Relaxed structures: Cs2TlVSe4

In Cs2TlVSe4, one Tl atom in 4 was replaced by Cd or Pb. All runs used one cell of 32 atoms, in which the atoms and the lattice relaxed.

Cs2TlVSe4 (I-42m), relaxed in PBEsol:
{"group": "I-42m", "cell": {"a": 8.436, "c": 7.639}, "sites": [["Cs", "4c", 0, 0.5, 0], ["Se", "8i", 0.151, 0.151, 0.317], ["Tl", "2a", 0, 0, 0], ["V", "2b", 0, 0, 0.5]]}

Cs2TlVSe4 (I-42m), relaxed in r2SCAN+rVV10:
{"group": "I-42m", "cell": {"a": 8.472, "c": 7.697}, "sites": [["Cs", "4c", 0, 0.5, 0], ["Se", "8i", 0.1513, 0.1513, 0.319], ["Tl", "2a", 0, 0, 0], ["V", "2b", 0, 0, 0.5]]}

Cs2TlVSe4 (I-42m), relaxed in HISS:
{"group": "I-42m", "cell": {"a": 8.604, "c": 7.779}, "sites": [["Cs", "4c", 0, 0.5, 0], ["Se", "8i", 0.1477, 0.1477, 0.324], ["Tl", "2a", 0, 0, 0], ["V", "2b", 0, 0, 0.5]]}

Cd substituting for Tl in Cs2TlVSe4 (I-42m), 1 in 4, spin-polarized, relaxed in r2SCAN:
{"group": "I-4m2", "cell": {"a": 12.196, "c": 15.184}, "sites": [["Cd", "2a", 0, 0, 0], ["Cs", "8g", 0.2481, 0.2481, 0], ["Cs", "8h", 0.2405, 0.2595, 0.25], ["Se", "8i", 0, 0.148, 0.673], ["Se", "8i", 0, 0.1487, 0.135], ["Se", "8i", 0, 0.3491, 0.4093], ["Se", "8i", 0, 0.3514, 0.9095], ["Tl", "2b", 0, 0, 0.5], ["Tl", "2c", 0, 0.5, 0.25], ["Tl", "2d", 0, 0.5, 0.75], ["V", "4e", 0, 0, 0.2343], ["V", "4f", 0, 0.5, 0.0002]]}

Cd substituting for Tl in Cs2TlVSe4 (I-42m), 1 in 4, spin-polarized, relaxed in PBEsol:
{"group": "I-4m2", "cell": {"a": 11.947, "c": 14.937}, "sites": [["Cd", "2a", 0, 0, 0], ["Cs", "8g", 0.248, 0.248, 0], ["Cs", "8h", 0.2418, 0.2582, 0.25], ["Se", "8i", 0, 0.1493, 0.6693], ["Se", "8i", 0, 0.1511, 0.1359], ["Se", "8i", 0, 0.3473, 0.4076], ["Se", "8i", 0, 0.3492, 0.9075], ["Tl", "2b", 0, 0, 0.5], ["Tl", "2c", 0, 0.5, 0.25], ["Tl", "2d", 0, 0.5, 0.75], ["V", "4e", 0, 0, 0.2356], ["V", "4f", 0, 0.5, 0.0001]]}

Cd substituting for Tl in Cs2TlVSe4 (I-42m), 1 in 4, spin-polarized, relaxed in r2SCAN+rVV10:
{"group": "I-4m2", "cell": {"a": 12.008, "c": 15.02}, "sites": [["Cd", "2a", 0, 0, 0], ["Cs", "8g", 0.2498, 0.2498, 0.5], ["Cs", "8h", 0.2412, 0.2588, 0.25], ["Se", "8i", 0, 0.15, 0.6709], ["Se", "8i", 0, 0.1512, 0.1352], ["Se", "8i", 0, 0.3471, 0.4083], ["Se", "8i", 0, 0.349, 0.9085], ["Tl", "2b", 0, 0, 0.5], ["Tl", "2c", 0, 0.5, 0.25], ["Tl", "2d", 0, 0.5, 0.75], ["V", "4e", 0, 0, 0.235], ["V", "4f", 0, 0.5, 0.0001]]}

Pb substituting for Tl in Cs2TlVSe4 (I-42m), 1 in 4, spin-polarized, relaxed in r2SCAN:
{"group": "I-4m2", "cell": {"a": 12.172, "c": 15.462}, "sites": [["Cs", "8g", 0.246, 0.246, 0.5], ["Cs", "8h", 0.2452, 0.2548, 0.25], ["Pb", "2a", 0, 0, 0], ["Se", "8i", 0, 0.1475, 0.1478], ["Se", "8i", 0, 0.1509, 0.6647], ["Se", "8i", 0, 0.3504, 0.4087], ["Se", "8i", 0, 0.3505, 0.9121], ["Tl", "2b", 0, 0, 0.5], ["Tl", "2c", 0, 0.5, 0.25], ["Tl", "2d", 0, 0.5, 0.75], ["V", "4e", 0, 0, 0.2463], ["V", "4f", 0, 0.5, 0.0012]]}

Pb substituting for Tl in Cs2TlVSe4 (I-42m), 1 in 4, spin-polarized, relaxed in PBEsol:
{"group": "I-4m2", "cell": {"a": 11.937, "c": 15.166}, "sites": [["Cs", "8g", 0.2445, 0.2445, 0.5], ["Cs", "8h", 0.2479, 0.2521, 0.25], ["Pb", "2a", 0, 0, 0], ["Se", "8i", 0, 0.1502, 0.6614], ["Se", "8i", 0, 0.1519, 0.1486], ["Se", "8i", 0, 0.3482, 0.9098], ["Se", "8i", 0, 0.3488, 0.4066], ["Tl", "2b", 0, 0, 0.5], ["Tl", "2c", 0, 0.5, 0.25], ["Tl", "2d", 0, 0.5, 0.75], ["V", "4e", 0, 0, 0.245], ["V", "4f", 0, 0.5, 0.0011]]}

Pb substituting for Tl in Cs2TlVSe4 (I-42m), 1 in 4, spin-polarized, relaxed in r2SCAN+rVV10:
{"group": "I-4m2", "cell": {"a": 11.985, "c": 15.31}, "sites": [["Cs", "8g", 0.2456, 0.2456, 0.5], ["Cs", "8h", 0.2454, 0.2546, 0.25], ["Pb", "2a", 0, 0, 0], ["Se", "8i", 0, 0.1499, 0.1479], ["Se", "8i", 0, 0.153, 0.663], ["Se", "8i", 0, 0.3483, 0.911], ["Se", "8i", 0, 0.3485, 0.4077], ["Tl", "2b", 0, 0, 0.5], ["Tl", "2c", 0, 0.5, 0.25], ["Tl", "2d", 0, 0.5, 0.75], ["V", "4e", 0, 0, 0.2471], ["V", "4f", 0, 0.5, 0.0011]]}

Pb substituting for Tl in Cs2TlVSe4 (I-42m), 1 in 4, spin-polarized, relaxed in HSE06:
{"group": "I-4m2", "cell": {"a": 12.266, "c": 15.492}, "sites": [["Cs", "8g", 0.247, 0.247, 0.5], ["Cs", "8h", 0.2441, 0.2559, 0.25], ["Pb", "2a", 0, 0, 0], ["Se", "8i", 0, 0.1453, 0.1452], ["Se", "8i", 0, 0.1496, 0.6671], ["Se", "8i", 0, 0.352, 0.4099], ["Se", "8i", 0, 0.3526, 0.9132], ["Tl", "2b", 0, 0, 0.5], ["Tl", "2c", 0, 0.5, 0.25], ["Tl", "2d", 0, 0.5, 0.75], ["V", "4e", 0, 0, 0.2451], ["V", "4f", 0, 0.5, 0.0013]]}

Pb substituting for Tl in Cs2TlVSe4 (I-42m), 1 in 4, spin-polarized, relaxed in HISS:
{"group": "I-4m2", "cell": {"a": 12.189, "c": 15.353}, "sites": [["Cs", "8g", 0.2472, 0.2472, 0.5], ["Cs", "8h", 0.2436, 0.2564, 0.25], ["Pb", "2a", 0, 0, 0], ["Se", "8i", 0, 0.1463, 0.1429], ["Se", "8i", 0, 0.1505, 0.6674], ["Se", "8i", 0, 0.3517, 0.4097], ["Se", "8i", 0, 0.3525, 0.913], ["Tl", "2b", 0, 0, 0.5], ["Tl", "2c", 0, 0.5, 0.25], ["Tl", "2d", 0, 0.5, 0.75], ["V", "4e", 0, 0, 0.2449], ["V", "4f", 0, 0.5, 0.0013]]}
